Relaxed structures: Hf3S2SeTe3

Sheets with different numbers of layers were taken from layered Hf3S2SeTe3, stacked as in the bulk. Each sheet stands free in vacuum, and its atoms and in-plane lattice relaxed.

Hf3S2SeTe3 (Cm), relaxed in r2SCAN+D3(BJ)-ATM:
{"group": "Cm", "cell": {"a": 15.009, "b": 3.821, "c": 9.188, "beta": 107.71}, "sites": [["Hf", "2a", 0.1569, 0.5, 0.3263], ["Hf", "2a", 0.3327, 0, 0.6802], ["Hf", "2a", 0.4972, 0.5, 0.0089], ["S", "2a", 0.0401, 0, 0.2963], ["S", "2a", 0.3787, 0, 0.9697], ["Se", "2a", 0.1271, 0.5, 0.028], ["Te", "2a", 0.1868, 0.5, 0.6535], ["Te", "2a", 0.3051, 0, 0.3516], ["Te", "2a", 0.4753, 0.5, 0.6856]]}

A sheet of Hf3S2SeTe3 (Cm), 1 layer, relaxed in r2SCAN+D3(BJ):
9
Lattice="10.123 -0.0116 0 -0.7196 3.76 0 0 0 16.6581" pbc="T T F"
Te 7.262 3.339 6.514
Te 4.331 0.829 6.584
Se 0.708 2.084 6.782
Hf 0.036 0.007 8.361
Hf 6.585 1.26 8.376
Hf 2.783 2.482 8.377
S 2.132 0.408 9.704
S 8.729 1.671 9.666
Te 5.048 2.915 10.148

A sheet of Hf3S2SeTe3 (Cm), 1 layer, relaxed in rVV10:
9
Lattice="10.2136 -0.002 0 -0.7224 3.7748 0 0 0 16.6581" pbc="T T F"
Te 7.332 3.36 6.481
Te 4.383 0.839 6.55
Se 0.716 2.094 6.743
Hf 0.036 0.007 8.369
Hf 6.65 1.273 8.39
Hf 2.805 2.493 8.375
S 2.152 0.412 9.725
S 8.807 1.685 9.693
Te 5.084 2.929 10.187

A sheet of Hf3S2SeTe3 (Cm), 1 layer, relaxed in r2SCAN+D3(BJ)-ATM:
9
Lattice="10.1266 -0.012 0 -0.7199 3.762 0 0 0 16.6581" pbc="T T F"
Te 7.264 3.34 6.516
Te 4.332 0.829 6.586
Se 0.708 2.085 6.783
Hf 0.036 0.007 8.361
Hf 6.587 1.261 8.376
Hf 2.784 2.483 8.377
S 2.133 0.408 9.703
S 8.732 1.671 9.665
Te 5.049 2.916 10.147

A sheet of Hf3S2SeTe3 (Cm), 2 layers, relaxed in r2SCAN+D3(BJ):
18
Lattice="10.1153 -0.0093 0 -0.7182 3.7527 0 0 0 23.2115" pbc="T T F"
Te 7.232 3.329 6.5
Te 4.269 0.817 6.578
Se 0.647 2.069 6.803
Hf 6.537 1.251 8.35
Hf 2.725 2.467 8.376
Hf 9.379 3.74 8.393
S 2.085 0.399 9.723
S 8.657 1.657 9.69
Te 5.008 2.903 10.11
Te 4.116 0.788 13.095
Te 0.506 2.042 13.127
Se 6.994 3.283 13.315
Hf 6.32 1.209 14.9
Hf 9.067 3.68 14.914
Hf 2.741 2.47 14.956
S 8.413 1.61 16.243
S 4.9 2.883 16.216
Te 1.908 0.365 16.721

A sheet of Hf3S2SeTe3 (Cm), 2 layers, relaxed in rVV10:
18
Lattice="10.2131 -0.0017 0 -0.7223 3.7742 0 0 0 23.2115" pbc="T T F"
Te 4.322 0.827 6.548
Te 7.312 3.355 6.467
Se 0.652 2.081 6.772
Hf 6.609 1.265 8.361
Hf 2.746 2.482 8.376
Hf 9.471 3.769 8.41
S 8.74 1.673 9.727
S 2.106 0.403 9.752
Te 5.054 2.923 10.142
Te 4.149 0.794 13.067
Te 0.523 2.056 13.085
Se 7.063 3.308 13.27
Hf 6.383 1.221 14.903
Hf 9.153 3.708 14.904
Hf 2.773 2.487 14.973
S 4.95 2.903 16.238
S 8.498 1.626 16.255
Te 1.911 0.366 16.76

A sheet of Hf3S2SeTe3 (Cm), 2 layers, relaxed in r2SCAN+D3(BJ)-ATM:
18
Lattice="10.1242 -0.0098 0 -0.7189 3.7569 0 0 0 23.2115" pbc="T T F"
Te 7.236 3.332 6.481
Te 4.275 0.818 6.558
Se 0.649 2.071 6.78
Hf 6.543 1.252 8.332
Hf 2.729 2.469 8.355
Hf 9.388 3.744 8.368
S 2.087 0.399 9.699
S 8.667 1.659 9.665
Te 5.012 2.906 10.091
Te 4.12 0.788 13.115
Te 0.504 2.044 13.151
Se 6.998 3.286 13.34
Hf 6.324 1.21 14.923
Hf 9.073 3.683 14.937
Hf 2.743 2.472 14.975
S 4.902 2.885 16.236
S 8.419 1.611 16.264
Te 1.91 0.366 16.74
